Relaxed structures: Y5RhAu4

Films of Y5RhAu4 were cut with (110) or (101) faces. Each has the bulk's composition, and bare surfaces. Indices refer to the conventional cell of the ordered crystal (P4/mmm). On the cubic axes of the simpler crystal in which Rh and Au aren't told apart, (110) is of the type {110} and (101) is of the type {510}. The in-plane lattice was held at the bulk's, and all atoms relaxed.

The (110) surface of Y5RhAu4 (P4/mmm), 10.0 Å film, relaxed in r2SCAN:
40
Lattice="17.7558 0 0 0 5.026 0 0 0 20.4626" pbc="T T F"
Y 0 2.513 6.336
Y 3.606 2.513 6.374
Y 14.149 2.513 6.374
Y 7.226 2.513 6.53
Y 10.53 2.513 6.53
Au 1.79 0 6.647
Au 15.966 0 6.647
Au 5.384 0 6.681
Au 12.372 0 6.681
Rh 8.878 0 6.889
Au 1.765 2.513 8.745
Au 15.991 2.513 8.745
Au 5.327 2.513 8.834
Au 12.428 2.513 8.834
Rh 8.878 2.513 8.91
Y 0 0 9.014
Y 3.572 0 9.002
Y 7.205 0 9.044
Y 10.551 0 9.044
Y 14.183 0 9.002
Y 0 2.513 11.449
Y 7.205 2.513 11.418
Y 10.551 2.513 11.418
Y 3.572 2.513 11.461
Y 14.183 2.513 11.461
Au 5.327 0 11.629
Rh 8.878 0 11.553
Au 12.428 0 11.629
Au 1.765 0 11.717
Au 15.991 0 11.717
Rh 8.878 2.513 13.574
Au 1.79 2.513 13.816
Au 5.384 2.513 13.781
Au 12.372 2.513 13.781
Au 15.966 2.513 13.816
Y 7.226 0 13.933
Y 10.53 0 13.933
Y 0 0 14.126
Y 3.606 0 14.088
Y 14.149 0 14.088

The (110) surface of Y5RhAu4 (P4/mmm), 10.0 Å film, relaxed in PBEsol:
40
Lattice="17.5945 0 0 0 4.9752 0 0 0 20.4626" pbc="T T F"
Y 0 2.488 6.364
Y 3.579 2.488 6.401
Y 14.015 2.488 6.401
Y 7.162 2.488 6.552
Y 10.432 2.488 6.552
Au 1.774 0 6.696
Au 5.336 0 6.729
Au 12.259 0 6.729
Au 15.821 0 6.696
Rh 8.797 0 6.917
Au 1.751 2.488 8.743
Au 15.844 2.488 8.743
Au 5.284 2.488 8.831
Au 12.311 2.488 8.831
Rh 8.797 2.488 8.905
Y 0 0 9.034
Y 3.541 0 9.023
Y 14.053 0 9.023
Y 7.141 0 9.061
Y 10.454 0 9.061
Y 0 2.488 11.428
Y 3.541 2.488 11.44
Y 7.141 2.488 11.401
Y 10.454 2.488 11.401
Y 14.053 2.488 11.44
Au 5.284 0 11.632
Rh 8.797 0 11.558
Au 12.311 0 11.632
Au 1.751 0 11.72
Au 15.844 0 11.72
Rh 8.797 2.488 13.545
Au 5.336 2.488 13.733
Au 12.259 2.488 13.733
Au 1.774 2.488 13.766
Au 15.821 2.488 13.766
Y 7.162 0 13.91
Y 10.432 0 13.91
Y 0 0 14.099
Y 3.579 0 14.062
Y 14.015 0 14.062

The (101) surface of Y5RhAu4 (P4/mmm), 10.3 Å film, relaxed in r2SCAN:
30
Lattice="18.108 0 0 0 3.5539 0 0 0 22.7116" pbc="T T F"
Au 1.247 1.777 6.482
Y 9.881 0 6.977
Au 4.78 1.777 7.051
Y 13.639 0 7.398
Y 17.362 0 7.832
Y 2.765 0 8.283
Rh 8.552 1.777 8.474
Au 11.662 1.777 8.69
Y 6.417 0 8.875
Au 15.334 1.777 9.07
Au 0.68 1.777 9.912
Au 4.049 1.777 10.371
Y 9.612 0 10.456
Y 13.196 0 10.802
Y 16.716 0 11.356
Rh 7.662 1.777 11.356
Y 2.128 0 11.91
Y 5.712 0 12.256
Au 11.275 1.777 12.34
Au 14.644 1.777 12.8
Au 18.098 1.777 13.642
Y 8.907 0 13.837
Au 3.662 1.777 14.022
Rh 6.772 1.777 14.237
Y 12.559 0 14.428
Y 16.07 0 14.88
Y 1.685 0 15.314
Y 5.443 0 15.735
Au 10.544 1.777 15.661
Au 14.077 1.777 16.23

The (101) surface of Y5RhAu4 (P4/mmm), 10.3 Å film, relaxed in PBEsol:
30
Lattice="17.9428 0 0 0 3.518 0 0 0 22.7116" pbc="T T F"
Au 1.237 1.759 6.537
Y 9.788 0 6.989
Au 4.785 1.759 7.135
Y 13.516 0 7.444
Y 17.202 0 7.853
Y 2.753 0 8.299
Rh 8.484 1.759 8.497
Au 11.536 1.759 8.707
Y 6.361 0 8.947
Au 15.197 1.759 9.125
Au 0.675 1.759 9.909
Y 9.546 0 10.442
Au 4.013 1.759 10.382
Y 13.079 0 10.807
Y 16.563 0 11.356
Rh 7.592 1.759 11.356
Y 2.105 0 11.904
Y 5.638 0 12.269
Au 11.171 1.759 12.329
Au 14.509 1.759 12.803
Au 17.93 1.759 13.587
Y 8.823 0 13.764
Au 3.648 1.759 14.005
Rh 6.7 1.759 14.215
Y 12.431 0 14.413
Y 15.925 0 14.859
Y 1.668 0 15.267
Au 10.399 1.759 15.577
Y 5.396 0 15.722
Au 13.947 1.759 16.175
